Hexagonal Pd2Pt2GeSi from first principles

This crystal was built from Pd2Ni2GeSi (P-6m2; itself made from Ni2Ge by substitution) by replacing Ni by Pt.

VASP relaxed the cell in PBEsol, with PBE PAW potentials (Si, Ge_d, Pd, Pt), a 500 eV cutoff, Gaussian smearing of 0.1 eV. A copy was also relaxed with the machine-learned potential PET-OMat-S, r2SCAN (our DFT code) and PBE (our DFT code).

Computing times, on virtual CPUs of a shared Intel Xeon (Granite Rapids) server
Method | k-points | One run
PBEsol (VASP) | 10×10×7 | not given
PBE (our DFT code) | 10×10×7 | 25 s on 1 CPU
r2SCAN (our DFT code) | 10×10×7 | 2.2 min on 2 CPUs
PET-OMat-S | n/a | under 1 s on 1 CPU
One run is the wall time to compute the 6-atom cell from scratch, at fixed geometry with those k-points, plus any analysis of its bands, orbitals and charges, which differs between methods.

A machine-learned potential finds that this structure, once disturbed, distorts and gains at least 133 meV per atom. The density of states is a broadened average over interpolated bands, and can be 20% or more from the value at the Fermi level itself.

The crystal is hexagonal (P-6m2). Its primitive cell in JSON:
{"lattice_angstrom": [[4.2386, 0.0, 0.0], [-2.1193, 3.6708, 0.0], [0.0, 0.0, 5.5636]], "species": ["Si", "Pt", "Pt", "Ge", "Pd", "Pd"], "fractional": [[0.6667, 0.3333, 0.5], [0.0, 0.0, 0.7463], [0.0, 0.0, 0.2537], [0.3333, 0.6667, 0.0], [0.6667, 0.3333, 0.0], [0.3333, 0.6667, 0.5]]}

Property | Method and value
Formation energy (eV/atom) | PBEsol gives −0.382, PET-OMat-S gives −0.355, r2SCAN gives −0.305, PBE gives −0.324
Volume per atom (Å³) | PBEsol gives 14.43, PET-OMat-S gives 14.99, r2SCAN gives 14.65, PBE gives 15.03
Density of states at E_F (states/eV per atom) | PBEsol gives 0.57, r2SCAN gives 0.55, PBE gives 0.60

It has no band gap in PBEsol.

At 0 K, PET-OMat-S finds it unstable against strain.